Trigonal Rb2FeSe2O6 from first principles

Rb2FeSe2O6 was derived from K2FeSe2O6 (R-3m; itself made from K2MnSe2O6 by substitution) by replacing K by Rb.

Method
Structure relaxed by PBEsol in our DFT code. Also run on that structure: the hybrid HSE06 (VASP). Relaxed separately: the machine-learned potential MACE-MPA-0.

Computing times, on virtual CPUs of a shared AMD EPYC server
Method | k-points | One run
PBEsol (our DFT code) | 7×7×7 | 75 s on 1 CPU
r2SCAN (our DFT code) | 7×7×7 | 65 s on 1 CPU
OFR2 (VASP) | 7×7×7 | not given
HSE06 (VASP) | 6×6×6 | not given
MACE-MPA-0 | n/a | under 1 s on 1 CPU
PBEsol+DMFT (w2dynamics) | 8×8×8 | not given
One run is the wall time to compute the 11-atom cell from scratch, at fixed geometry with those k-points, plus any analysis of its bands, orbitals and charges, which differs between methods. HSE06 (VASP) takes its exact exchange from every second k-point along each axis. DMFT's k-points and times are for primitive cells, which can have fewer atoms, and one run covers its bands and all the iterations of its loop.

Bulk Rb2FeSe2O6 was computed with parallel spins. At its relaxed geometry under PBEsol, the lower of two antiparallel starts ends within 15 meV per magnetic atom, so the true order is left open.

Properties
Band gap (eV): PBEsol gives 0.15, HSE06 gives 3.60
Formation energy (eV/atom): PBEsol gives −1.232
Spin moment per atom (μB): PBEsol gives 0.36, HSE06 gives 0.36
Volume per atom (Å³): PBEsol gives 15.75, MACE-MPA-0 gives 17.16
Bulk modulus (GPa): PBEsol gives 56, MACE-MPA-0 gives 48
Shear modulus (GPa): PBEsol gives 24, MACE-MPA-0 gives 17

The PBEsol gap is so narrow that the bands may be crossed or inverted. Dynamical mean-field theory (PBEsol+DMFT in w2dynamics; U = 7.2 eV and J = 0.82 eV on Fe d; a static U of 8 eV on O p and 3 eV on Se p) describes the paramagnet at 600 K. Such results depend on U and J, and a gap is typically 0.6 eV off. The paramagnet is an insulator, whose states are 94% Fe d just below the gap and 0% just above. It has a gap of about 3.0 eV and unscreened d moments of up to 3.9 μB.

Stability
At 0 K, PBEsol finds no imaginary vibration at the zone centre, though r2SCAN in our DFT code finds it unstable, with imaginary vibration at the zone centre (down to 576i cm⁻¹).

Structure
data_Rb2FeSe2O6
_symmetry_space_group_name_H-M 'R-3m'
_symmetry_Int_Tables_number 166
_cell_length_a 5.592
_cell_length_b 5.592
_cell_length_c 19.191
_cell_angle_alpha 90
_cell_angle_beta 90
_cell_angle_gamma 120
loop_
_atom_site_label
_atom_site_fract_x
_atom_site_fract_y
_atom_site_fract_z
O1 0.1613 0.3226 0.0966
Rb1 0 0 0.3058
Fe1 0 0 0.5
Se1 0 0 0.1343